Relaxed structures: Sc4RhCu2In

Shear strain was applied to Sc4RhCu2In between [0001] and [1-100]. The strain is the decrease of the right angle between them, in hundredths of a radian. Indices refer to the conventional cell of the ordered crystal (R-3m). Only the atoms relaxed in the strained cells.

Sc4RhCu2In (R-3m), +1.5% shear strain between [0001] and [1-100], relaxed in r2SCAN (VASP):
{"group": "C2/m", "cell": {"a": 8.138, "b": 4.698, "c": 8.103, "beta": 108.7}, "sites": [["Cu", "4i", 0.2421, 0, 0.7316], ["In", "2d", 0, 0.5, 0.5], ["Rh", "2a", 0, 0, 0], ["Sc", "4i", 0.1166, 0, 0.3474], ["Sc", "4i", 0.1314, 0.5, 0.895]]}

Sc4RhCu2In (R-3m), +1.5% shear strain between [0001] and [1-100], relaxed in PBEsol (VASP):
{"group": "C2/m", "cell": {"a": 8.058, "b": 4.652, "c": 8.028, "beta": 108.69}, "sites": [["Cu", "4i", 0.2413, 0, 0.7302], ["In", "2d", 0, 0.5, 0.5], ["Rh", "2a", 0, 0, 0], ["Sc", "4i", 0.1167, 0, 0.3476], ["Sc", "4i", 0.1313, 0.5, 0.8947]]}

Sc4RhCu2In (R-3m), +3% shear strain between [0001] and [1-100], relaxed in r2SCAN (VASP):
{"group": "C2/m", "cell": {"a": 8.139, "b": 4.698, "c": 8.065, "beta": 107.93}, "sites": [["Cu", "4i", 0.2403, 0, 0.7316], ["In", "2d", 0, 0.5, 0.5], ["Rh", "2a", 0, 0, 0], ["Sc", "4i", 0.1172, 0, 0.3474], ["Sc", "4i", 0.1312, 0.5, 0.895]]}

Sc4RhCu2In (R-3m), +3% shear strain between [0001] and [1-100], relaxed in PBEsol (VASP):
{"group": "C2/m", "cell": {"a": 8.059, "b": 4.652, "c": 7.99, "beta": 107.92}, "sites": [["Cu", "4i", 0.2396, 0, 0.7301], ["In", "2d", 0, 0.5, 0.5], ["Rh", "2a", 0, 0, 0], ["Sc", "4i", 0.1174, 0, 0.3475], ["Sc", "4i", 0.1311, 0.5, 0.8948]]}

Sc4RhCu2In (R-3m), +4.5% shear strain between [0001] and [1-100], relaxed in r2SCAN (VASP):
{"group": "C2/m", "cell": {"a": 8.14, "b": 4.698, "c": 8.027, "beta": 107.16}, "sites": [["Cu", "4i", 0.2383, 0, 0.7314], ["In", "2d", 0, 0.5, 0.5], ["Rh", "2a", 0, 0, 0], ["Sc", "4i", 0.1179, 0, 0.3473], ["Sc", "4i", 0.1312, 0.5, 0.8952]]}

Sc4RhCu2In (R-3m), +4.5% shear strain between [0001] and [1-100], relaxed in PBEsol (VASP):
{"group": "C2/m", "cell": {"a": 8.06, "b": 4.652, "c": 7.953, "beta": 107.15}, "sites": [["Cu", "4i", 0.2374, 0, 0.7299], ["In", "2d", 0, 0.5, 0.5], ["Rh", "2a", 0, 0, 0], ["Sc", "4i", 0.1182, 0, 0.3474], ["Sc", "4i", 0.131, 0.5, 0.8949]]}
